Monoclinic In6P5As from first principles

This crystal was built from Ga6P5As (Cm; itself made from GaP by substitution) by replacing Ga by In.

Our DFT code relaxed the cell in PBE, with our DFT code's soft PAW datasets, plane waves to 420 eV, Gaussian smearing of 0.02 eV. That geometry also served for the hybrid HSE06@PBE (GPAW) and r2SCAN (VASP). A copy was also relaxed with the machine-learned potential MACE-MPA-0.

Computing times, on virtual CPUs of a shared Intel Xeon (Granite Rapids) server
Method | k-points | One run
PBE (our DFT code) | 6×6×6 | 3 min on 2 CPUs
r2SCAN (VASP) | 6×6×6 | not given
HSE06@PBE (GPAW) | 4×4×4 | not given
MACE-MPA-0 | n/a | under 1 s on 1 CPU
One run is the wall time to compute the 12-atom cell from scratch, at fixed geometry with those k-points, plus any analysis of its bands, orbitals and charges, which differs between methods.

The formation energy's elemental references include orthorhombic P.

Property | Method and value
Band gap (eV) | PBE gives 0.26, HSE06@PBE gives 0.89, r2SCAN gives 0.67
Formation energy (eV/atom) | PBE gives −0.130, MACE-MPA-0 gives −0.118
Volume per atom (Å³) | PBE gives 27.25, MACE-MPA-0 gives 26.97
Bulk modulus (GPa) | MACE-MPA-0 gives 53

The PBE gap is so narrow that the bands may be crossed or inverted.

At 0 K, MACE-MPA-0 finds no imaginary vibration in a supercell of 24 atoms.

The crystal is monoclinic (Cm). Its primitive cell in fractional coordinates:
a, b, c = 4.234, 7.444, 11.189 Å; α, β, γ = 83.81°, 100.9°, 73.48°
P 0.4198 0.8437 0.6834
P 0.243 0.1596 0.6455
P 0.7558 0.8405 0.3521
P 0.581 0.1564 0.3184
P 0.0948 0.8291 0.0188
In 0.2727 0.3023 0.8478
In 0.0513 0.7056 0.8082
In 0.6123 0.2975 0.522
In 0.3874 0.7031 0.4778
In 0.9496 0.2979 0.197
In 0.7225 0.7012 0.1462
As 0.9099 0.163 0.9827